Magnetic moments of ErGdAl6 (R3m)

The starting structure is Materials Project mp-1225066.

Method
VASP relaxed the atoms and the lattice in PBE+U, with PBE PAW potentials (Al, Gd, Er_3), a 520 eV cutoff, Gaussian smearing of 0.1 eV, U = 6 eV on Gd f and 5×5×5 k-points along the computed cell's own vectors. The spins are collinear and spin–orbit coupling is left out, so no moment has an orbital part. An atom's moment is the part within a sphere round it, so the atoms' moments needn't add up to the cell's. In a test, a search of spin orders like the one below ended with antiparallel spins for three in four known antiferromagnets, and with parallel ones for seven in eight ferromagnets.

Computing times, on virtual CPUs of a shared server
Method | k-points | Work | Runs | Total CPU time
PBE+U (VASP) | 5×5×5 | 1 cell of 24 atoms, relaxed | 6 | 12 h
A total includes any relaxation, mostly from another method's geometry, and further runs for band edges, spin states, other properties or references, whose cells and meshes can differ.

The 4f electrons of Er are frozen in the core, as in Er³⁺, so no computed moment includes theirs. By Hund's rules the free ion has 9 μB, from spin and orbit together, and a crystal's field can lower that. The PBE+U formation energy is against the pure elements, each relaxed by the same method, and has no fitted corrections. In a test on known compounds, such values lay typically 0.05 eV per atom from measured enthalpies, and over 0.18 in one case of ten. It doesn't show whether the crystal is stable against other compounds.

Structure
The crystal is trigonal, R3m (No. 160, hexagonal axes), with a = 6.194 Å, c = 42.364 Å. These and the sites are of the conventional cell, and the computed one has 24 atoms.

Element | Site | Position | Spin moment in PBE+U, without the 4f electrons of Er (μB)
Al | 9b | 0.1476, 0.2952, 0.2233 | −0.01
Al | 9b | 0.3728, 0.1864, 0.0561 | −0.01
Al | 9b | 0.2934, 0.1467, 0.2800 | 0.00
Al | 9b | 0.5198, 0.0396, 0.1133 | 0.00
Al | 9b | 0.5014, 0.0028, 0.0011 | 0.00
Al | 9b | 0.3325, 0.1662, 0.1683 | 0.00
Gd | 3a | 0, 0, 0.1104 | −6.94
Gd | 3a | 0, 0, 0.8926 | 6.93
Gd | 3a | 0, 0, 0.3922 | 6.93
Er | 3a | 0, 0, 0.0013 | −0.02
Er | 3a | 0, 0, 0.5015 | −0.01
Er | 3a | 0, 0, 0.6104 | −0.04

Results
Net spin moment of the 24-atom cell, without the 4f electrons of Er: PBE+U gives 7.05 μB
Formation energy: PBE+U gives −0.412 eV/atom
Volume: PBE+U gives 19.55 Å³ per atom

In PBE+U the state given has antiparallel spins that don't cancel, and no gap or one of under 0.1 eV. Its spins started with sizes of 7 μB on Gd. The crystal was first relaxed from a start with parallel spins, and two other patterns of signs were then tried at that geometry. The lower lay 8 meV per atom of Gd below the first state, so it was relaxed in its turn and is the one given. The first had parallel spins, with a net moment of 21.19 μB for this cell. So small a difference leaves the true order open. The relaxation kept the symmetry of the atoms and their starting spins. Any distortions of under 0.02 Å were then averaged out.